Crystal record: CdZn3Se2STe (Cmm2)

CdZn3Se2STe was modelled from CdZn3Se3Te (Pmm2; itself made from ZnSe by substitution) by replacing 33.3% of the Se by S in an ordered pattern.

Structure relaxed by PBE in the program VASP. Also run on that structure: the hybrid HSE06@PBE (GPAW). Relaxed separately: the machine-learned potential PET-OMat-S.

Computing times, on virtual CPUs of a shared server
Method | k-points | One run
PBE (VASP) | 4×4×2 | not given
HSE06@PBE (GPAW) | 2×2×1 | 1.9 min on 4 CPUs
PET-OMat-S | n/a | under 1 s on 1 CPU
One run is the wall time to compute the 16-atom cell from scratch, at fixed geometry with those k-points, plus any analysis of its bands, orbitals and charges, which differs between methods.

Spin-orbit coupling is left out of the properties listed below, though the crystal holds Te. The formation energy's elemental references include the S8 molecule.

The crystal is orthorhombic (Cmm2). Its primitive cell in extended XYZ format, in Å:
16
Lattice="4.1666 4.156 0 4.1666 -4.156 0 0 0 -11.8145" pbc="T T T"
Zn 4.167 -4.103 -0.106
Zn 4.167 -0.054 -0.106
Zn 6.16 -2.078 -2.752
Zn 2.173 -2.078 -2.752
Zn 4.167 4.058 -5.977
Zn 4.167 0.098 -5.977
S 4.167 -2.078 -1.413
S 4.167 2.078 -7.306
Se 4.167 2.078 -1.444
Se 4.167 -2.078 -7.278
Se 2.083 0 -10.546
Se 6.25 0 -10.546
Cd 2.127 2.078 -8.883
Cd 6.206 2.078 -8.883
Te 2.083 0 -4.367
Te 6.25 0 -4.367

Property | PBE | HSE06@PBE | PET-OMat-S
Band gap (eV) | 0.79 | 1.63 | n/a
Formation energy (eV/atom) | −0.615 | n/a | −0.624
Volume per atom (Å³) | 25.57 | n/a | 25.64
Bulk modulus (GPa) | n/a | n/a | 51

In PBE the gap is direct in this ordered cell. The force field Stillinger-Weber disagrees on the bulk modulus, giving 73 GPa.

At 0 K, PET-OMat-S finds no imaginary vibration in a supercell of 64 atoms.